Relaxed structures from a DFT study of Au on Ga's site in Ga2O3 (R-3c)

They can include metastable forms and reference structures, such as a clean host or a free molecule. Learned potentials proposed many of the starting structures, and made any amorphous part.

A periodic cell (AuGa75O114, charge -2), relaxed in r2SCAN:
190
Lattice="7.4783 10.0743 4.4812 12.4638 -1.4392 -4.4812 -4.9855 11.5135 -4.4812" pbc="T T T"
O 8.402 8.16 -7.864
O 5.356 10.229 -7.864
O 8.673 11.835 -7.864
Au 7.478 10.077 -7.715
Ga 7.474 7.251 -6.404
Ga 5.034 11.489 -6.403
Ga 9.924 11.484 -6.403
O 9.221 4.427 -5.593
O 6.495 5.757 -5.602
O 11.487 5.753 -5.608
O 9.228 7.036 -5.58
O 4.213 7.059 -5.595
O 1.729 8.763 -5.608
O 11.721 8.756 -5.595
O 3.97 10.078 -5.58
O 1.714 11.388 -5.593
O 11.708 11.383 -5.602
O 4.229 13.084 -5.602
O 9.233 13.11 -5.58
O 6.497 14.409 -5.595
O 11.496 14.41 -5.593
O 9.215 15.709 -5.609
O 6.686 8.664 -5.474
O 9.095 10.095 -5.473
O 6.651 11.466 -5.473
Ga 7.48 4.327 -4.787
Ga 12.465 4.335 -4.778
Ga 0.012 8.625 -4.778
Ga 4.974 8.63 -4.758
Ga 9.98 8.628 -4.758
Ga 2.498 12.945 -4.787
Ga 7.478 12.965 -4.758
Ga 12.453 12.951 -4.787
Ga 9.953 17.264 -4.778
Ga 7.477 10.075 -4.376
Ga 12.439 1.487 -4.193
Ga 4.988 5.756 -4.192
Ga 9.966 5.756 -4.19
Ga -2.442 10.071 -4.191
Ga 2.492 10.078 -4.19
Ga 12.462 10.078 -4.192
Ga 4.982 14.39 -4.192
Ga 9.973 14.39 -4.191
Ga 12.433 18.666 -4.193
O 10.717 1.321 -3.364
O 8.227 3.028 -3.364
O 13.224 3.06 -3.37
O 5.964 4.315 -3.367
O 10.944 4.321 -3.361
O 3.246 5.628 -3.367
O 8.227 5.636 -3.361
O 13.219 5.647 -3.367
O 0.771 7.317 -3.366
O 10.731 7.317 -3.356
O -1.472 8.606 -3.37
O 3.462 8.636 -3.356
O 13.444 8.634 -3.367
O 0.761 9.95 -3.36
O -1.724 11.647 -3.363
O 3.258 11.645 -3.361
O 13.222 11.644 -3.367
O 0.999 12.949 -3.365
O 10.947 12.944 -3.361
O 13.205 14.248 -3.365
O 3.246 14.265 -3.367
O 8.239 14.272 -3.356
O 5.741 15.963 -3.367
O 10.727 15.954 -3.36
O 8.441 17.261 -3.367
O 13.438 17.257 -3.364
O 10.678 18.559 -3.37
O 8.351 0.077 -3.349
O 5.711 7.293 -3.307
O 8.466 8.648 -3.345
O 5.748 9.932 -3.345
O 10.77 9.936 -3.306
O 8.219 11.644 -3.345
O 5.952 12.996 -3.307
O -1.617 14.317 -3.348
O 15.698 15.831 -3.348
Ga 7.476 7.223 -2.554
Ga 5.008 11.502 -2.554
Ga 9.948 11.499 -2.554
Ga 4.976 2.889 -2.536
Ga 9.964 2.874 -2.532
Ga 14.968 2.858 -2.547
Ga -2.518 7.196 -2.546
Ga 2.498 7.198 -2.533
Ga 12.458 7.202 -2.533
Ga -0.002 11.522 -2.532
Ga 14.951 11.501 -2.536
Ga 2.505 15.834 -2.536
Ga 7.475 15.825 -2.533
Ga 12.47 15.829 -2.532
Ga 9.981 20.171 -2.547
Ga 4.978 0.004 -1.954
Ga 2.5 4.335 -1.962
Ga 7.479 4.332 -1.956
Ga 12.465 4.319 -1.954
Ga -0.001 8.633 -1.953
Ga 14.937 8.634 -1.962
Ga 2.503 12.944 -1.956
Ga 12.45 12.948 -1.957
Ga 17.448 12.945 -1.954
Ga 0.006 17.275 -1.954
Ga 4.995 17.255 -1.962
Ga 9.967 17.272 -1.953
Ga 4.997 8.644 -1.949
Ga 9.956 8.642 -1.949
Ga 7.479 12.938 -1.949
O 1.522 2.909 -1.182
O 16.66 8.5 -1.182
O 4.249 18.815 -1.182
O 4.239 1.58 -1.128
O 6.507 2.883 -1.126
O -0.756 4.202 -1.123
O 4.242 4.208 -1.143
O 9.212 4.193 -1.125
O 1.739 5.897 -1.126
O 6.727 5.891 -1.119
O 11.706 5.884 -1.127
O 16.679 5.881 -1.123
O 4.001 7.207 -1.116
O 8.991 7.198 -1.117
O 13.964 7.195 -1.126
O 1.733 8.508 -1.127
O 6.724 8.506 -1.103
O 11.699 8.498 -1.116
O 4.229 10.202 -1.117
O 9.213 10.207 -1.104
O 14.176 10.206 -1.143
O 1.517 11.513 -1.125
O 6.495 11.511 -1.103
O 11.475 11.517 -1.119
O 16.453 11.517 -1.127
O 4.23 12.816 -1.119
O 9.212 12.824 -1.117
O 14.19 12.83 -1.126
O 1.734 14.511 -1.127
O 6.732 14.519 -1.116
O 11.703 14.517 -1.125
O 4.014 15.81 -1.142
O 8.992 15.833 -1.126
O 1.74 17.126 -1.128
O 6.728 17.133 -1.125
O 6.508 20.141 -1.123
Ga 2.519 1.501 -0.287
Ga 4.989 5.77 -0.302
Ga 9.972 5.761 -0.302
Ga 2.494 10.072 -0.303
Ga 7.477 10.075 -0.278
Ga 12.449 10.072 -0.302
Ga 17.382 10.067 -0.287
Ga 4.994 14.383 -0.302
Ga 9.966 14.392 -0.302
Ga 2.531 18.657 -0.287
Ga 5.036 2.897 0.29
Ga 2.493 7.194 0.293
Ga 7.48 7.198 0.292
Ga 12.464 7.199 0.294
Ga 4.984 11.511 0.292
Ga 9.968 11.516 0.292
Ga 14.914 11.549 0.29
Ga 2.482 15.779 0.29
Ga 7.474 15.832 0.294
O 5.77 4.47 1.109
O 3.479 5.759 1.117
O 8.462 5.752 1.105
O 5.739 7.075 1.119
O 10.735 7.067 1.105
O 3.243 8.758 1.104
O 8.226 8.766 1.13
O 13.214 8.77 1.117
O 5.969 10.081 1.13
O 10.944 10.069 1.119
O 3.242 11.384 1.105
O 8.236 11.378 1.13
O 13.185 11.398 1.11
O 5.748 13.081 1.119
O 10.728 13.089 1.106
O 3.477 14.356 1.11
O 8.454 14.4 1.104
O 5.739 15.696 1.117
Ga 4.981 8.647 1.942
Ga 9.962 8.627 1.942
Ga 7.489 12.951 1.942
Ga 7.477 10.075 2.592
O 6.491 8.602 3.36
O 9.246 9.958 3.36
O 6.694 11.665 3.36

A periodic cell (AuGa75O114, charge -1, atomic moments summing to 1 μB), relaxed in r2SCAN:
190
Lattice="7.4783 10.0743 4.4812 12.4638 -1.4392 -4.4812 -4.9855 11.5135 -4.4812" pbc="T T T"
O 8.363 8.286 -7.89
O 5.371 10.242 -7.883
O 8.598 11.689 -7.895
Au 7.476 10.06 -7.22
Ga 7.496 7.179 -6.423
Ga 4.966 11.512 -6.429
Ga 9.965 11.5 -6.402
O 9.219 4.439 -5.598
O 6.495 5.749 -5.603
O 11.488 5.755 -5.607
O 4.223 7.065 -5.602
O 9.235 7.057 -5.589
O 1.732 8.764 -5.608
O 11.729 8.758 -5.59
O 3.977 10.076 -5.583
O 1.715 11.387 -5.589
O 11.728 11.387 -5.6
O 4.219 13.093 -5.6
O 9.217 13.099 -5.598
O 6.493 14.406 -5.597
O 11.489 14.402 -5.597
O 9.212 15.703 -5.61
O 6.721 8.687 -5.537
O 6.657 11.442 -5.521
O 9.145 10.15 -5.371
Ga 7.48 4.322 -4.777
Ga 12.464 4.327 -4.779
Ga 0.016 8.624 -4.78
Ga 4.978 8.636 -4.768
Ga 2.487 12.953 -4.781
Ga 7.476 12.972 -4.762
Ga 12.465 12.957 -4.781
Ga 9.95 17.265 -4.781
Ga 10.004 8.627 -4.737
Ga 7.507 10.083 -4.258
Ga 12.439 1.471 -4.205
Ga 4.986 5.758 -4.191
Ga 9.967 5.755 -4.189
Ga -2.432 10.069 -4.208
Ga 2.493 10.079 -4.189
Ga 12.472 10.081 -4.184
Ga 4.978 14.393 -4.19
Ga 9.972 14.39 -4.191
Ga 12.422 18.684 -4.198
O 10.717 1.32 -3.361
O 8.225 3.028 -3.364
O 13.219 3.031 -3.37
O 5.962 4.321 -3.362
O 10.946 4.318 -3.365
O 3.249 5.63 -3.365
O 8.23 5.636 -3.361
O 13.216 5.635 -3.366
O 0.77 7.319 -3.366
O 10.729 7.316 -3.352
O -1.478 8.614 -3.369
O 3.472 8.637 -3.359
O 13.445 8.63 -3.366
O 0.761 9.948 -3.361
O 5.758 9.937 -3.36
O 3.256 11.647 -3.361
O 13.224 11.653 -3.363
O 10.948 12.947 -3.363
O 0.99 12.955 -3.361
O 3.244 14.267 -3.363
O 8.237 14.271 -3.361
O 13.214 14.26 -3.364
O 5.738 15.96 -3.362
O 10.725 15.957 -3.365
O 8.441 17.261 -3.367
O 13.444 17.273 -3.36
O 10.676 18.561 -3.37
O 8.346 0.076 -3.339
O 5.732 7.313 -3.342
O 8.465 8.639 -3.333
O 10.787 9.933 -3.28
O -1.728 11.64 -3.35
O 8.218 11.659 -3.329
O 5.956 12.979 -3.333
O -1.679 14.289 -3.348
O 15.713 15.895 -3.349
Ga 4.975 2.892 -2.53
Ga 9.963 2.88 -2.535
Ga 14.96 2.872 -2.544
Ga -2.49 7.192 -2.541
Ga 2.5 7.199 -2.536
Ga 7.478 7.21 -2.538
Ga 12.46 7.196 -2.531
Ga 0.006 11.517 -2.529
Ga 5 11.507 -2.549
Ga 9.963 11.504 -2.543
Ga 14.953 11.507 -2.536
Ga 2.499 15.834 -2.533
Ga 7.473 15.827 -2.534
Ga 12.464 15.834 -2.537
Ga 9.968 20.163 -2.549
Ga 4.981 0.006 -1.954
Ga 2.495 4.331 -1.956
Ga 12.459 4.319 -1.954
Ga 0.006 8.635 -1.952
Ga 14.928 8.637 -1.965
Ga 17.445 12.948 -1.951
Ga 2.502 12.951 -1.951
Ga 12.453 12.954 -1.951
Ga 4.993 17.258 -1.957
Ga 9.966 17.271 -1.954
Ga 7.475 4.327 -1.949
Ga 4.993 8.639 -1.95
Ga 9.963 8.641 -1.93
Ga 7.478 12.946 -1.941
Ga 0.001 17.275 -1.947
O 1.516 2.902 -1.159
O 16.651 8.501 -1.188
O 4.246 18.82 -1.165
O 4.233 1.576 -1.119
O 6.497 2.885 -1.121
O -0.759 4.197 -1.126
O 4.232 4.2 -1.126
O 9.21 4.194 -1.123
O 1.737 5.894 -1.124
O 6.721 5.891 -1.118
O 11.703 5.881 -1.126
O 16.68 5.885 -1.121
O 4.006 7.199 -1.122
O 8.989 7.197 -1.11
O 13.962 7.192 -1.127
O 1.738 8.505 -1.129
O 6.72 8.505 -1.108
O 11.701 8.494 -1.106
O 4.233 10.204 -1.125
O 9.21 10.208 -1.103
O 14.175 10.209 -1.14
O 1.522 11.514 -1.123
O 6.493 11.513 -1.109
O 11.477 11.524 -1.111
O 16.453 11.517 -1.125
O 4.232 12.823 -1.12
O 9.214 12.827 -1.114
O 14.192 12.832 -1.122
O 1.74 14.521 -1.122
O 6.727 14.52 -1.118
O 11.704 14.523 -1.124
O 4.01 15.823 -1.127
O 8.992 15.833 -1.126
O 1.739 17.138 -1.119
O 6.728 17.135 -1.124
O 6.507 20.143 -1.125
Ga 2.507 1.471 -0.304
Ga 4.985 5.765 -0.296
Ga 9.97 5.758 -0.297
Ga 2.497 10.071 -0.305
Ga 7.473 10.075 -0.285
Ga 12.449 10.073 -0.3
Ga 17.389 10.063 -0.303
Ga 4.99 14.388 -0.298
Ga 9.968 14.394 -0.298
Ga 2.514 18.693 -0.308
Ga 5.007 2.894 0.3
Ga 2.489 7.194 0.29
Ga 7.476 7.196 0.297
Ga 12.461 7.196 0.295
Ga 4.982 11.514 0.29
Ga 9.967 11.519 0.295
Ga 14.91 11.548 0.29
Ga 2.492 15.806 0.295
Ga 7.479 15.832 0.293
O 5.754 4.464 1.119
O 3.475 5.76 1.119
O 8.457 5.752 1.113
O 5.738 7.077 1.128
O 10.729 7.064 1.111
O 3.24 8.758 1.098
O 8.222 8.766 1.13
O 13.208 8.77 1.119
O 5.966 10.08 1.125
O 10.938 10.072 1.125
O 3.241 11.388 1.102
O 8.232 11.381 1.129
O 13.182 11.399 1.115
O 5.745 13.079 1.123
O 10.725 13.091 1.116
O 3.477 14.375 1.116
O 8.455 14.399 1.111
O 5.743 15.696 1.118
Ga 9.96 8.628 1.94
Ga 4.97 8.65 1.939
Ga 7.484 12.952 1.943
Ga 7.474 10.078 2.561
O 6.491 8.64 3.384
O 9.22 9.947 3.374
O 6.707 11.645 3.38

A periodic cell (AuGa75O114, charge +1, atomic moments summing to 0.9 μB), relaxed in r2SCAN:
190
Lattice="7.4783 10.0743 4.4812 12.4638 -1.4392 -4.4812 -4.9855 11.5135 -4.4812" pbc="T T T"
O 8.277 8.469 -7.852
O 5.557 10.217 -7.88
O 8.479 11.557 -7.847
Au 7.485 10.069 -6.924
Ga 4.904 11.535 -6.463
Ga 7.491 7.116 -6.438
Ga 10.034 11.537 -6.408
O 9.209 4.45 -5.607
O 6.494 5.742 -5.6
O 11.481 5.76 -5.601
O 4.234 7.074 -5.605
O 9.216 7.071 -5.602
O 6.749 8.72 -5.589
O 1.738 8.762 -5.6
O 11.722 8.761 -5.598
O 4 10.076 -5.599
O 1.731 11.381 -5.599
O 6.683 11.394 -5.598
O 11.741 11.387 -5.592
O 4.216 13.088 -5.602
O 9.214 13.076 -5.602
O 6.497 14.386 -5.602
O 11.48 14.386 -5.603
O 9.207 15.691 -5.603
O 9.104 10.136 -5.433
Ga 7.478 4.308 -4.767
Ga 12.463 4.322 -4.779
Ga 0.006 8.627 -4.778
Ga 4.95 8.643 -4.761
Ga 2.482 12.953 -4.772
Ga 7.499 12.988 -4.757
Ga 12.477 12.961 -4.768
Ga 9.952 17.262 -4.78
Ga 10.017 8.597 -4.738
Ga 12.429 1.464 -4.213
Ga 9.966 5.743 -4.186
Ga 4.982 5.755 -4.186
Ga -2.449 10.077 -4.213
Ga 2.484 10.081 -4.185
Ga 12.475 10.078 -4.177
Ga 4.981 14.389 -4.187
Ga 9.98 14.393 -4.183
Ga 12.424 18.679 -4.213
Ga 7.519 10.075 -4.063
O 8.407 0.012 -3.363
O 10.711 1.305 -3.361
O 8.228 3.007 -3.36
O 13.211 3.003 -3.364
O 5.962 4.321 -3.357
O 10.948 4.311 -3.365
O 3.25 5.63 -3.36
O 8.232 5.624 -3.36
O 13.216 5.623 -3.361
O 0.758 7.324 -3.36
O 5.752 7.337 -3.381
O 10.724 7.311 -3.353
O -1.507 8.635 -3.363
O 3.475 8.642 -3.358
O 13.442 8.628 -3.363
O 0.754 9.944 -3.363
O 5.751 9.946 -3.374
O 3.249 11.643 -3.362
O 13.223 11.65 -3.357
O 5.972 12.938 -3.379
O 0.977 12.953 -3.358
O 10.955 12.952 -3.36
O -1.742 14.26 -3.356
O 3.247 14.26 -3.362
O 8.24 14.265 -3.357
O 13.225 14.269 -3.36
O 5.737 15.953 -3.358
O 10.727 15.961 -3.363
O 15.723 15.967 -3.368
O 8.45 17.263 -3.36
O 13.455 17.277 -3.357
O 10.703 18.569 -3.365
O 8.467 8.614 -3.338
O 10.75 9.936 -3.325
O -1.744 11.648 -3.342
O 8.239 11.665 -3.344
Ga 4.98 2.883 -2.532
Ga 9.965 2.883 -2.536
Ga 14.947 2.885 -2.539
Ga -2.476 7.193 -2.538
Ga 2.493 7.193 -2.533
Ga 7.476 7.179 -2.519
Ga 12.464 7.19 -2.53
Ga 0.012 11.507 -2.53
Ga 4.979 11.514 -2.533
Ga 9.989 11.516 -2.52
Ga 14.955 11.511 -2.537
Ga 2.492 15.826 -2.537
Ga 7.472 15.831 -2.531
Ga 12.457 15.83 -2.537
Ga 9.951 20.138 -2.541
Ga 4.986 0.001 -1.952
Ga 12.456 4.317 -1.951
Ga 14.938 8.633 -1.956
Ga 17.442 12.953 -1.952
Ga -0.008 17.265 -1.951
Ga 2.49 4.318 -1.944
Ga 7.474 4.313 -1.943
Ga 0.008 8.633 -1.948
Ga 4.985 8.629 -1.936
Ga 9.972 8.63 -1.917
Ga 2.494 12.952 -1.945
Ga 7.479 12.956 -1.93
Ga 12.464 12.955 -1.942
Ga 4.984 17.266 -1.945
Ga 9.966 17.265 -1.949
O 16.67 8.496 -1.152
O 4.234 1.566 -1.115
O 1.506 2.875 -1.115
O 6.492 2.878 -1.118
O -0.762 4.191 -1.126
O 4.223 4.184 -1.114
O 9.212 4.185 -1.121
O 1.734 5.885 -1.12
O 6.717 5.885 -1.119
O 11.701 5.88 -1.12
O 16.682 5.878 -1.121
O 4.007 7.19 -1.124
O 8.986 7.19 -1.108
O 13.967 7.19 -1.121
O 1.74 8.501 -1.125
O 6.721 8.504 -1.12
O 11.706 8.496 -1.111
O 4.234 10.202 -1.126
O 9.208 10.204 -1.116
O 14.189 10.204 -1.127
O 1.52 11.51 -1.121
O 6.497 11.508 -1.126
O 11.482 11.519 -1.111
O 16.458 11.518 -1.123
O 4.234 12.824 -1.126
O 9.216 12.822 -1.114
O 14.197 12.825 -1.118
O 1.742 14.522 -1.119
O 6.72 14.519 -1.121
O 11.704 14.525 -1.121
O 4.003 15.832 -1.118
O 8.989 15.83 -1.119
O 1.728 17.134 -1.121
O 6.72 17.139 -1.118
O 4.225 18.841 -1.118
O 6.5 20.147 -1.121
Ga 2.51 1.442 -0.316
Ga 4.981 5.753 -0.294
Ga 9.969 5.75 -0.289
Ga 2.495 10.07 -0.298
Ga 7.474 10.073 -0.286
Ga 12.458 10.07 -0.296
Ga 17.416 10.068 -0.33
Ga 4.984 14.392 -0.297
Ga 9.97 14.392 -0.291
Ga 2.477 18.698 -0.33
Ga 4.988 2.88 0.298
Ga 2.488 7.194 0.294
Ga 7.475 7.192 0.303
Ga 12.457 7.189 0.298
Ga 4.981 11.515 0.293
Ga 9.969 11.516 0.303
Ga 14.93 11.523 0.29
Ga 2.497 15.826 0.292
Ga 7.48 15.83 0.297
O 5.738 4.447 1.122
O 3.469 5.754 1.12
O 8.455 5.754 1.126
O 5.737 7.067 1.125
O 10.722 7.061 1.125
O 3.241 8.76 1.109
O 8.226 8.764 1.129
O 13.206 8.762 1.122
O 5.965 10.077 1.121
O 10.942 10.073 1.125
O 3.244 11.385 1.112
O 8.232 11.38 1.128
O 13.203 11.387 1.122
O 5.74 13.08 1.12
O 10.722 13.085 1.128
O 3.474 14.392 1.119
O 8.458 14.391 1.123
O 5.743 15.699 1.12
Ga 4.975 8.64 1.931
Ga 9.966 8.632 1.938
Ga 7.476 12.951 1.938
Ga 7.475 10.076 2.538
O 6.49 8.641 3.371
O 9.212 9.946 3.376
O 6.714 11.639 3.371

A periodic cell (AuGa31O48, charge +1, atomic moments summing to 0.9 μB), relaxed in r2SCAN:
80
Lattice="-4.9855 -8.6352 0 -9.971 0 0 -4.9855 -2.8784 -8.9624" pbc="T T T"
Ga -14.958 -8.65 -8.678
Ga -9.996 -8.603 -8.699
Ga -7.481 -4.352 -8.696
Ga -12.426 -4.329 -8.691
O -8.983 -10.018 -7.856
O -16.704 -8.755 -7.855
O -9.216 -7.062 -7.853
O -11.465 -5.77 -7.853
O -14.123 -4.613 -7.882
O -9.208 -4.45 -7.851
O -6.768 -2.751 -7.853
O -13.973 -10.083 -7.844
O -11.704 -8.778 -7.83
O -14.189 -7.115 -7.848
O -6.488 -5.763 -7.85
O -11.717 -2.739 -7.845
Ga -12.449 -7.194 -7.019
Ga -7.49 -7.179 -7.024
Ga -9.971 -2.892 -7.027
Au -4.983 -2.867 -6.935
Ga -14.938 -5.832 -6.464
Ga -17.385 -10.017 -6.443
Ga -12.516 -10.036 -6.413
Ga -9.974 -5.752 -6.436
O -15.692 -10.195 -5.606
O -13.234 -8.48 -5.59
O -8.239 -8.5 -5.605
O -15.945 -7.205 -5.605
O -10.955 -7.179 -5.596
O -13.222 -5.886 -5.6
O -8.236 -5.882 -5.611
O -10.736 -4.182 -5.615
O -5.729 -4.22 -5.607
O -8.462 -2.876 -5.609
O -13.421 -2.824 -5.592
O -10.839 -10.136 -5.438
Ga -14.959 -8.625 -4.756
Ga -12.453 -4.343 -4.768
Ga -7.517 -4.313 -4.771
Ga -9.962 -8.58 -4.746
Ga -12.469 -7.195 -4.18
Ga -7.472 -7.187 -4.194
Ga -9.979 -2.868 -4.193
Ga -5.003 -2.84 -4.071
O -6.497 -8.623 -3.359
O -14.202 -7.32 -3.353
O -9.206 -7.313 -3.359
O -11.715 -5.62 -3.359
O -6.713 -5.609 -3.389
O -9.001 -4.313 -3.376
O -4.01 -4.307 -3.378
O -11.722 -3 -3.386
O -6.74 -3.014 -3.357
O -9.222 -1.301 -3.362
O -11.487 -8.61 -3.324
O -4.215 -1.285 -3.343
Ga -4.984 -5.757 -2.546
Ga -9.972 -5.748 -2.544
Ga -7.492 -1.428 -2.538
Ga -2.476 -1.429 -2.537
Ga -7.478 -4.32 -1.954
Ga -14.96 -8.63 -1.939
Ga -9.964 -8.63 -1.932
Ga -12.461 -4.319 -1.947
O -8.223 -2.757 -1.153
O -13.229 -8.771 -1.105
O -8.227 -8.766 -1.115
O -10.717 -7.061 -1.118
O -5.747 -7.062 -1.119
O -13.445 -5.757 -1.129
O -8.457 -5.755 -1.136
O -10.725 -4.453 -1.133
O -5.736 -4.447 -1.137
O -3.248 -2.753 -1.134
O -10.948 -1.443 -1.121
O -5.959 -1.443 -1.125
Ga -12.454 -7.2 -0.328
Ga -7.487 -7.182 -0.316
Ga -9.954 -2.897 -0.329
Ga -4.979 -2.88 -0.298

A periodic cell (AuGa31O48, charge +2), relaxed in HSE06:
80
Lattice="-4.9855 -8.6352 0 -9.971 0 0 -4.9855 -2.8784 -8.9624" pbc="T T T"
Ga -14.955 -8.635 -8.681
Ga -10.001 -8.609 -8.692
Ga -7.484 -4.358 -8.694
Ga -12.424 -4.303 -8.693
O -13.97 -10.088 -7.859
O -16.704 -8.757 -7.86
O -14.189 -7.054 -7.86
O -11.479 -5.747 -7.852
O -9.015 -10.06 -7.82
O -11.72 -8.776 -7.847
O -9.223 -7.068 -7.849
O -6.476 -5.762 -7.847
O -9.205 -4.452 -7.849
O -14.172 -4.432 -7.817
O -6.719 -2.779 -7.822
O -11.712 -2.728 -7.845
Ga -12.44 -7.187 -7.029
Ga -7.495 -7.181 -7.029
Ga -9.972 -2.901 -7.029
Au -4.984 -2.878 -6.863
Ga -17.366 -10.014 -6.445
Ga -12.555 -10.034 -6.445
Ga -14.944 -5.857 -6.444
Ga -9.969 -5.758 -6.429
O -15.686 -10.202 -5.605
O -10.77 -10.208 -5.595
O -13.235 -8.488 -5.604
O -8.233 -8.511 -5.61
O -15.944 -7.219 -5.603
O -10.949 -7.2 -5.609
O -13.221 -5.887 -5.61
O -8.23 -5.885 -5.61
O -10.731 -4.191 -5.611
O -5.713 -4.222 -5.592
O -8.454 -2.877 -5.609
O -13.43 -2.837 -5.589
Ga -9.938 -8.584 -4.757
Ga -12.433 -4.372 -4.755
Ga -7.536 -4.317 -4.755
Ga -14.955 -8.636 -4.749
Ga -12.463 -7.212 -4.187
Ga -7.462 -7.189 -4.187
Ga -9.982 -2.868 -4.187
Ga -4.981 -2.879 -3.966
O -11.466 -8.655 -3.392
O -6.494 -8.63 -3.356
O -14.193 -7.328 -3.355
O -9.196 -7.322 -3.36
O -11.713 -5.642 -3.359
O -6.712 -5.604 -3.389
O -8.999 -4.304 -3.36
O -3.999 -4.341 -3.356
O -11.727 -3.011 -3.39
O -6.739 -3 -3.356
O -9.219 -1.309 -3.355
O -4.21 -1.296 -3.356
Ga -9.969 -5.757 -2.554
Ga -4.995 -5.782 -2.537
Ga -7.491 -1.418 -2.537
Ga -2.465 -1.438 -2.538
Ga -14.955 -8.635 -1.935
Ga -9.951 -8.634 -1.931
Ga -12.469 -4.336 -1.931
Ga -7.488 -4.304 -1.932
O -13.215 -8.759 -1.117
O -8.215 -8.767 -1.105
O -10.709 -7.071 -1.133
O -5.749 -7.07 -1.117
O -13.453 -5.773 -1.102
O -8.465 -5.742 -1.133
O -10.735 -4.465 -1.134
O -5.745 -4.442 -1.137
O -3.252 -2.76 -1.136
O -8.242 -2.734 -1.105
O -10.946 -1.446 -1.117
O -5.955 -1.439 -1.135
Ga -12.431 -7.199 -0.343
Ga -7.49 -7.169 -0.343
Ga -9.988 -2.905 -0.344
Ga -4.984 -2.88 -0.294

A periodic cell (AuGa31O48, charge +1, net moment 1 μB), relaxed in HSE06:
80
Lattice="-4.9855 -8.6352 0 -9.971 0 0 -4.9855 -2.8784 -8.9624" pbc="T T T"
Ga -14.969 -8.627 -8.674
Ga -9.999 -8.619 -8.689
Ga -12.425 -4.311 -8.695
Ga -7.507 -4.344 -8.689
O -11.718 -8.765 -7.85
O -14.191 -7.055 -7.856
O -11.483 -5.756 -7.852
O -14.162 -4.46 -7.852
O -6.889 -2.733 -7.886
O -14.024 -10.06 -7.848
O -8.984 -10.053 -7.846
O -16.705 -8.761 -7.845
O -9.222 -7.07 -7.849
O -6.487 -5.755 -7.848
O -9.233 -4.455 -7.85
O -11.721 -2.742 -7.829
Ga -12.445 -7.193 -7.028
Ga -7.489 -7.188 -7.031
Ga -9.975 -2.891 -7.022
Au -4.975 -2.887 -6.912
Ga -12.538 -10.053 -6.468
Ga -17.388 -10.047 -6.41
Ga -14.939 -5.842 -6.445
Ga -9.965 -5.756 -6.432
O -15.683 -10.205 -5.591
O -10.751 -10.204 -5.623
O -13.225 -8.499 -5.607
O -8.232 -8.507 -5.61
O -15.936 -7.216 -5.604
O -10.945 -7.197 -5.61
O -13.213 -5.887 -5.605
O -8.222 -5.883 -5.614
O -10.713 -4.196 -5.597
O -5.706 -4.224 -5.612
O -8.454 -2.877 -5.601
O -13.334 -2.822 -5.445
Ga -14.947 -8.637 -4.759
Ga -9.947 -8.602 -4.773
Ga -7.506 -4.313 -4.769
Ga -12.42 -4.356 -4.748
Ga -12.46 -7.207 -4.192
Ga -7.466 -7.192 -4.19
Ga -9.969 -2.873 -4.179
Ga -4.943 -2.881 -4.061
O -11.473 -8.653 -3.391
O -6.49 -8.631 -3.363
O -14.189 -7.328 -3.359
O -9.205 -7.315 -3.376
O -11.704 -5.639 -3.359
O -6.707 -5.614 -3.387
O -8.983 -4.313 -3.36
O -6.707 -3.009 -3.377
O -9.209 -1.308 -3.354
O -4.226 -1.291 -3.357
O -3.993 -4.34 -3.342
O -11.684 -3.014 -3.324
Ga -9.964 -5.759 -2.547
Ga -4.985 -5.776 -2.537
Ga -7.479 -1.44 -2.548
Ga -2.477 -1.433 -2.542
Ga -9.973 -8.635 -1.951
Ga -14.951 -8.636 -1.937
Ga -12.463 -4.326 -1.927
Ga -7.481 -4.32 -1.942
O -8.248 -8.774 -1.154
O -13.212 -8.765 -1.119
O -10.728 -7.073 -1.136
O -5.747 -7.071 -1.122
O -13.447 -5.765 -1.11
O -8.462 -5.758 -1.132
O -10.727 -4.461 -1.118
O -5.745 -4.448 -1.132
O -3.257 -2.756 -1.124
O -8.236 -2.748 -1.128
O -10.95 -1.43 -1.107
O -5.966 -1.445 -1.135
Ga -12.448 -7.199 -0.317
Ga -7.501 -7.205 -0.333
Ga -9.981 -2.885 -0.333
Ga -4.991 -2.885 -0.296
